Crystal record: ZrTaRu2 (P4/mmm)

The starting structure is a calculated one, made by putting other elements into a structure from the Materials Project or the Crystallography Open Database and relaxing it with the learned potential PET-OMat.

Method
r2SCAN: meta-GGA DFT (our DFT code), gave the structure
HSE06: hybrid DFT (our DFT code), relaxed for itself

Computing times, on virtual CPUs of a shared Intel Xeon server
Method | k-points | One run
r2SCAN (our DFT code) | 12×12×6 | 33 s on 1 CPU
TM (VASP) | 12×12×6 | not given
r2SCAN+SOC (our DFT code) | 12×12×6 | 61 s on 1 CPU
HSE06 (our DFT code) | 10×10×5 | 29 s on 4 CPUs
PBEsol+DMFT (w2dynamics) | 16×16×8 | not given
One run is the wall time to compute the 4-atom cell from scratch, at fixed geometry with those k-points, plus any analysis of its bands, orbitals and charges, which differs between methods. DMFT's k-points and times are for primitive cells, which can have fewer atoms, and one run covers its bands and all the iterations of its loop.

The plasma energy is the unscreened one, from the bands' slopes on the Fermi surface, which was sampled on a fine grid of its own, and not on the k-mesh. It is not the plasmon's energy, which is shifted by transitions between bands. Among metals that have been measured, Drude fits to optical data mostly come within 10% of such values for simple and noble metals. They are up to about 40% lower for transition metals and their compounds, and lower still for strongly correlated ones. The mean over directions is a root mean square. Spin-orbit coupling can matter with Ta: in tests on metals with 5d elements, it lowered the plasma energy by 5% typically and 17% at most. The product ρλ of resistivity and mean free path follows from the Fermi surface alone, which was sampled on a fine grid of its own, and not on the k-mesh. It assumes one mean free path λ for all electrons, and gives neither ρ nor λ by itself. The smaller it is, the less resistivity a thin film's or wire's surfaces add. As a guide to real films it is rough: among metals that have been measured, fits to resistivity against thickness match it for some, and are larger for most, at times tenfold. The mean over directions is a harmonic one, and can be far from the value in any one direction: here the values in the basal plane and along c differ by a factor of up to 2.2. Spin-orbit coupling can matter with Ta: in tests on W and Pt, it raised ρλ by 10 to 25%. HSE06 tends to make a metal's bands too wide and its moments too large, so a GGA is often nearer to measurement.

Structure
The crystal is tetragonal (P4/mmm). Its primitive cell in extended XYZ format, in Å:
4
Lattice="3.1555 0 0 0 3.1555 0 0 0 6.6292" pbc="T T T"
Zr 0 0 0
Ru 1.578 1.578 1.762
Ru 1.578 1.578 4.867
Ta 0 0 3.315

Properties
Property | Method and value
Formation energy (eV/atom) | r2SCAN gives −0.534, HSE06 gives −0.659
Volume per atom (Å³) | r2SCAN gives 16.50, HSE06 gives 16.36
Drude plasma energy (mean over directions), in eV | r2SCAN gives 5.38
Resistivity times mean free path, ρλ (mean over directions), in 10⁻¹⁶ Ω m² | r2SCAN gives 9.60

It has no band gap in r2SCAN. It has none in HSE06 either. Dynamical mean-field theory (PBEsol+DMFT in w2dynamics; U = 4.7 eV and J = 0.62 eV on Ru d) describes the paramagnet at 600 K. Such results depend on U and J. The paramagnet is a Fermi liquid. It has a mass enhancement of 1.1 and no large unscreened d moment.

Stability
At 0 K, PBEsol in our DFT code finds an imaginary vibration in a supercell of 128 atoms, which may only come from too few k-points, though HSE06 finds no imaginary vibration at the zone centre.